Relaxed structures: Zn4TeSe3

One point defect at a time was put into Zn4TeSe3: Zn vacancy; Se vacancy; Te vacancy. The perfect cell has 32 atoms. Its lattice was held, and the atoms relaxed.

A neutral Zn vacancy in Zn4TeSe3 (P-43m), 32-atom cell, spin-polarized, relaxed in PBE (VASP):
{"group": "R3m", "cell": {"a": 16.55, "c": 10.135}, "sites": [["Se", "9b", 0.0818, 0.1636, 0.7843], ["Se", "9b", 0.1644, 0.0822, 0.442], ["Se", "18c", 0.0009, 0.25, 0.1096], ["Te", "3a", 0, 0, 0.082], ["Te", "9b", 0.1671, 0.3341, 0.4459], ["Zn", "9b", 0.0804, 0.1608, 0.5395], ["Zn", "9b", 0.1672, 0.3345, 0.1853], ["Zn", "9b", 0.1681, 0.0841, 0.1912], ["Zn", "18c", 0.0095, 0.2532, 0.8608]]}

A neutral Se vacancy in Zn4TeSe3 (P-43m), 32-atom cell, relaxed in PBE (VASP):
{"group": "Fmm2", "cell": {"a": 16.55, "b": 16.55, "c": 11.702}, "sites": [["Se", "4a", 0, 0, 0.0846], ["Se", "8b", 0.25, 0.25, 0.0852], ["Se", "16e", 0.1235, 0.1251, 0.3283], ["Se", "16e", 0.125, 0.129, 0.8411], ["Te", "8c", 0, 0.2303, 0.573], ["Te", "8d", 0.2447, 0, 0.5781], ["Zn", "8c", 0, 0.076, 0.4537], ["Zn", "8c", 0, 0.1272, 0.9657], ["Zn", "8d", 0.1246, 0, 0.2091], ["Zn", "8d", 0.1475, 0, 0.7501], ["Zn", "16e", 0.1248, 0.2488, 0.2075], ["Zn", "16e", 0.2444, 0.1334, 0.4525]]}

A neutral Te vacancy in Zn4TeSe3 (P-43m), 32-atom cell, relaxed in PBE (VASP):
{"group": "Fmm2", "cell": {"a": 16.55, "b": 16.55, "c": 11.702}, "sites": [["Se", "8c", 0, 0.2369, 0.6609], ["Se", "8d", 0.2474, 0, 0.6616], ["Se", "16e", 0.1225, 0.1226, 0.4168], ["Se", "16e", 0.1236, 0.1266, 0.9164], ["Te", "4a", 0, 0, 0.1655], ["Te", "8b", 0.25, 0.25, 0.1691], ["Zn", "8c", 0, 0.0768, 0.5443], ["Zn", "8c", 0, 0.1351, 0.0446], ["Zn", "8d", 0.1316, 0, 0.294], ["Zn", "8d", 0.1451, 0, 0.8126], ["Zn", "16e", 0.1158, 0.2468, 0.2926], ["Zn", "16e", 0.2471, 0.1237, 0.5338]]}
